Relaxed structures: Rb2Ag4S3

In Rb2Ag4S3, one S atom in 12 (site 3 of 3) was replaced by Br, Sb or I. All runs used one cell of 36 atoms, in which the atoms and the lattice relaxed.

Rb2Ag4S3 (C2/m), relaxed in r2SCAN:
{"group": "C2/m", "cell": {"a": 18.09, "b": 4.298, "c": 11.855, "beta": 108.39}, "sites": [["Ag", "4i", 0.0119, 0.5, 0.3742], ["Ag", "4i", 0.0188, 0.5, 0.1312], ["Ag", "4i", 0.084, 0, 0.5833], ["Ag", "4i", 0.0872, 0, 0.0081], ["Rb", "4i", 0.1688, 0, 0.3407], ["Rb", "4i", 0.1886, 0.5, 0.8419], ["S", "4i", 0.0326, 0, 0.7745], ["S", "4i", 0.1386, 0.5, 0.5405], ["S", "4i", 0.1531, 0.5, 0.1072]]}

Rb2Ag4S3 (C2/m), relaxed in PBEsol:
{"group": "C2/m", "cell": {"a": 17.92, "b": 4.225, "c": 11.655, "beta": 108.41}, "sites": [["Ag", "4i", 0.0127, 0.5, 0.3756], ["Ag", "4i", 0.0185, 0.5, 0.1316], ["Ag", "4i", 0.0834, 0, 0.5817], ["Ag", "4i", 0.0862, 0, 0.0079], ["Rb", "4i", 0.1685, 0, 0.34], ["Rb", "4i", 0.1879, 0.5, 0.8419], ["S", "4i", 0.032, 0, 0.773], ["S", "4i", 0.1396, 0.5, 0.5412], ["S", "4i", 0.1524, 0.5, 0.1065]]}

Rb2Ag4S3 (C2/m), relaxed in r2SCAN+rVV10:
{"group": "C2/m", "cell": {"a": 17.903, "b": 4.269, "c": 11.736, "beta": 108.33}, "sites": [["Ag", "4i", 0.0119, 0.5, 0.3752], ["Ag", "4i", 0.0189, 0.5, 0.1312], ["Ag", "4i", 0.0845, 0, 0.5828], ["Ag", "4i", 0.0873, 0, 0.0089], ["Rb", "4i", 0.1689, 0, 0.3401], ["Rb", "4i", 0.1889, 0.5, 0.8421], ["S", "4i", 0.0328, 0, 0.7744], ["S", "4i", 0.1405, 0.5, 0.5403], ["S", "4i", 0.1549, 0.5, 0.1085]]}

Br substituting for S (site 3 of 3) in Rb2Ag4S3 (C2/m), 1 in 12, relaxed in r2SCAN:
36
Lattice="0.0025 -8.5049 0.0083 9.26 -2.1287 0.053 -3.7532 4.2426 11.2199" pbc="T T T"
Ag 1.518 -8.51 0.071
Ag 1.526 -4.246 0.077
S 2.438 -6.378 1.198
S 2.436 -2.124 1.213
Ag -0.13 -2.127 1.417
Ag -0.122 -6.351 1.466
Rb 5.18 -8.508 1.786
Rb 5.198 -4.262 1.833
S 7.812 -6.416 2.641
S 7.807 -2.089 2.631
Rb 1.717 0.024 3.733
Rb 1.898 -4.268 3.822
Ag -0.958 -2.196 4.174
Ag -1.141 -6.385 4.281
Ag 6.326 -6.262 4.804
Ag 6.356 -2.327 4.752
S 4.875 -4.274 5.242
Br 4.648 -0.036 5.174
S 0.619 -6.37 6.099
S 0.656 -2.11 6.085
Ag -0.618 -4.216 6.527
Ag -0.627 -0.015 6.531
Ag 6.667 -4.248 7.06
Ag 6.844 0.009 7.081
Rb 3.609 -6.34 7.52
Rb 3.617 -2.198 7.519
S -2.366 -4.249 8.636
S -2.362 0.001 8.636
Rb 0.283 -2.121 9.454
Rb 0.303 2.121 9.473
Ag 5.595 -4.268 9.826
Ag 5.596 -0.013 9.781
S 3.02 -4.26 10.084
S 3.036 -0.008 10.072
Ag 3.951 -2.133 11.181
Ag 3.963 2.119 11.182

Br substituting for S (site 3 of 3) in Rb2Ag4S3 (C2/m), 1 in 12, relaxed in PBEsol:
36
Lattice="0.0076 -8.3624 0.0079 9.1729 -2.0986 0.0698 -3.6984 4.1741 11.0191" pbc="T T T"
Ag 1.503 -8.368 0.059
Ag 1.508 -4.175 0.071
S 2.391 -6.271 1.168
S 2.392 -2.086 1.178
Ag -0.135 -2.099 1.416
Ag -0.13 -6.248 1.455
Rb 5.158 -8.369 1.771
Rb 5.177 -4.193 1.818
S 7.752 -6.306 2.623
S 7.744 -2.062 2.613
Rb 1.694 0.017 3.658
Rb 1.889 -4.186 3.754
Ag -0.969 -2.144 4.139
Ag -1.106 -6.268 4.215
Ag 6.288 -2.24 4.722
Ag 6.261 -6.194 4.765
S 4.851 -4.202 5.141
Br 4.573 -0.038 5.081
S 0.671 -6.264 5.987
S 0.668 -2.078 5.997
Ag -0.592 -4.164 6.404
Ag -0.596 -0.001 6.403
Ag 6.63 -4.183 6.934
Ag 6.748 -0.004 6.934
Rb 3.607 -6.233 7.403
Rb 3.603 -2.173 7.4
S -2.326 -4.181 8.466
S -2.32 0.005 8.47
Rb 0.289 -2.085 9.291
Rb 0.302 2.083 9.293
Ag 5.576 -0.022 9.609
Ag 5.579 -4.198 9.652
S 3.043 -4.196 9.927
S 3.057 -0.013 9.913
Ag 3.944 -2.103 11.004
Ag 3.955 2.077 11.009

Sb substituting for S (site 3 of 3) in Rb2Ag4S3 (C2/m), 1 in 12, relaxed in r2SCAN:
36
Lattice="-0.0065 -8.5863 -0.0377 9.0803 -2.1398 -0.0359 -3.7719 4.3451 11.5956" pbc="T T T"
Ag 1.552 -8.61 0.096
Ag 1.576 -4.324 0.095
S 2.368 -6.464 1.223
S 2.442 -2.179 1.203
Ag -0.081 -2.191 1.45
Rb 5.085 -8.596 1.614
Ag -0.17 -6.454 1.57
Rb 5.11 -4.339 1.739
S 7.685 -6.438 2.447
S 7.752 -2.213 2.374
Rb 1.914 -4.376 3.852
Rb 1.599 0.002 3.895
Ag -0.974 -2.53 4.21
Ag 6.324 -2.385 4.441
Ag -1.436 -6.28 4.529
Ag 5.864 -6.279 4.91
Sb 4.906 -0.174 5.232
S 4.866 -4.133 5.374
S 0.549 -6.44 6.172
S 0.184 -1.911 6.3
Ag -0.451 -4.261 6.588
Ag -1.054 0.294 6.854
Ag 6.585 -4.352 7.252
Ag 6.367 0.48 7.377
Rb 3.442 -6.291 7.698
Rb 3.441 -2.173 7.733
S -2.27 -4.173 9.085
S -2.413 0.053 9.088
Rb 0.208 -2.034 9.748
Rb 0.209 2.19 9.733
Ag 5.459 -4.23 10.051
Ag 5.435 0.021 10.059
S 2.918 -4.224 10.295
S 2.899 0.053 10.298
Ag 3.78 -2.094 11.421
Ag 3.763 2.194 11.392

Sb substituting for S (site 3 of 3) in Rb2Ag4S3 (C2/m), 1 in 12, relaxed in PBEsol:
36
Lattice="-0.001 -8.4301 -0.057 8.9941 -2.1067 -0.0411 -3.7393 4.2953 11.4182" pbc="T T T"
Ag 1.533 -8.441 0.065
Ag 1.545 -4.253 0.062
S 2.416 -2.143 1.145
S 2.344 -6.346 1.185
Ag -0.072 -2.172 1.431
Ag -0.17 -6.328 1.522
Rb 5.049 -8.452 1.558
Rb 5.076 -4.275 1.71
S 7.713 -2.195 2.341
S 7.607 -6.339 2.403
Rb 1.883 -4.28 3.787
Rb 1.591 0.024 3.84
Ag -0.963 -2.463 4.133
Ag -1.402 -6.138 4.404
Ag 6.286 -2.342 4.366
Ag 5.827 -6.138 4.885
Sb 4.861 -0.169 5.118
S 4.8 -4.028 5.28
S 0.548 -6.262 6.057
S 0.196 -1.872 6.196
Ag -0.585 -4.166 6.514
Ag -0.971 0.295 6.696
Ag 6.489 -4.185 7.139
Ag 6.303 0.375 7.286
Rb 3.426 -6.177 7.559
Rb 3.403 -2.102 7.609
S -2.26 -4.078 8.897
S -2.401 0.095 8.896
Rb 0.193 -1.972 9.583
Rb 0.206 2.177 9.575
Ag 5.418 -4.139 9.877
Ag 5.388 0.074 9.928
S 2.906 -4.131 10.113
S 2.878 0.067 10.145
Ag 3.764 -2.045 11.23
Ag 3.743 2.179 11.227

I substituting for S (site 3 of 3) in Rb2Ag4S3 (C2/m), 1 in 12, relaxed in r2SCAN:
36
Lattice="0.0051 -8.5568 0.014 9.2256 -2.1444 0.0277 -3.7729 4.2627 11.3813" pbc="T T T"
Ag 1.518 -8.56 0.102
Ag 1.508 -4.258 0.116
S 2.452 -6.411 1.222
S 2.453 -2.13 1.252
Ag -0.131 -2.122 1.396
Ag -0.127 -6.38 1.455
Rb 5.157 -8.556 1.702
Rb 5.165 -4.29 1.798
S 7.771 -6.444 2.63
S 7.775 -2.115 2.604
Rb 1.645 0.06 3.755
Rb 1.894 -4.33 3.874
Ag -1.167 -6.429 4.245
Ag -0.863 -2.303 4.17
Ag 6.372 -2.523 4.666
Ag 6.287 -6.22 4.752
I 4.76 -0.078 5.253
S 4.825 -4.316 5.376
S 0.659 -2.092 6.126
S 0.411 -6.403 6.196
Ag -0.632 -4.157 6.644
Ag -0.693 -0.078 6.669
Ag 6.573 -4.29 7.211
Ag -2.347 2.178 7.267
Rb 3.51 -6.353 7.67
Rb 3.565 -2.265 7.693
S -2.355 -4.243 8.807
S -2.367 -0.016 8.798
Rb 0.24 -2.124 9.602
Rb 0.254 2.124 9.642
Ag 5.552 -0.015 9.919
Ag 5.56 -4.294 9.991
S 2.961 -4.292 10.221
S 2.968 -0.009 10.187
Ag 3.931 -2.139 11.288
Ag 3.929 2.124 11.288

I substituting for S (site 3 of 3) in Rb2Ag4S3 (C2/m), 1 in 12, relaxed in PBEsol:
36
Lattice="0.0234 -8.411 0.0159 9.1559 -2.1275 0.0568 -3.7157 4.1953 11.1312" pbc="T T T"
Ag 1.519 -8.413 0.089
Ag 1.502 -4.186 0.094
S 2.412 -6.298 1.18
S 2.408 -2.092 1.202
Ag -0.133 -2.092 1.403
Ag -0.126 -6.27 1.452
Rb 5.154 -8.432 1.694
Rb 5.162 -4.245 1.808
S 7.74 -6.349 2.626
S 7.73 -2.096 2.593
Rb 1.627 0.059 3.662
Rb 1.891 -4.231 3.788
Ag -0.886 -2.235 4.14
Ag -1.133 -6.317 4.209
Ag 6.315 -2.429 4.645
Ag 6.262 -6.192 4.754
I 4.665 -0.102 5.141
S 4.811 -4.267 5.248
S 0.693 -2.05 6.024
S 0.526 -6.289 6.064
Ag -0.58 -4.111 6.49
Ag -0.648 -0.041 6.496
Ag 6.577 -4.235 7.038
Ag 6.789 0.015 7.085
Rb 3.548 -6.26 7.53
Rb 3.575 -2.261 7.548
S -2.299 -4.18 8.589
S -2.323 -0.007 8.576
Rb 0.262 -2.076 9.388
Rb 0.265 2.089 9.412
Ag 5.555 -0.025 9.713
Ag 5.575 -4.235 9.775
S 3.019 -4.239 10.036
S 3.015 -0.032 10.005
Ag 3.943 -2.123 11.088
Ag 3.932 2.069 11.083

I substituting for S (site 3 of 3) in Rb2Ag4S3 (C2/m), 1 in 12, relaxed in r2SCAN+rVV10:
36
Lattice="0.0137 -8.4815 0.0141 9.1394 -2.1348 0.0401 -3.7255 4.2287 11.2425" pbc="T T T"
Ag 1.511 -8.49 0.097
Ag 1.504 -4.221 0.107
S 2.452 -6.356 1.208
S 2.45 -2.112 1.247
Ag -0.126 -6.329 1.444
Ag -0.132 -2.117 1.39
Rb 5.112 -8.485 1.703
Rb 5.116 -4.262 1.812
S 7.71 -6.393 2.621
S 7.684 -2.109 2.594
Rb 1.622 0.068 3.687
Rb 1.874 -4.281 3.814
Ag -1.151 -6.369 4.232
Ag -0.881 -2.225 4.154
Ag 6.285 -2.446 4.689
Ag 6.247 -6.195 4.758
I 4.646 -0.075 5.198
S 4.754 -4.291 5.302
S 0.501 -6.349 6.118
S 0.722 -2.076 6.052
Ag -0.58 -4.127 6.567
Ag -0.641 -0.074 6.58
Ag 6.542 -4.264 7.1
Ag -2.332 2.152 7.101
Rb 3.491 -6.298 7.593
Rb 3.55 -2.266 7.615
S -2.31 -4.219 8.68
S -2.325 -0.013 8.674
Rb 0.271 -2.108 9.482
Rb 0.269 2.102 9.518
Ag 5.514 -0.023 9.793
Ag 5.532 -4.266 9.867
S 2.936 -4.265 10.106
S 2.934 -0.022 10.062
Ag 3.905 -2.129 11.168
Ag 3.902 2.09 11.165
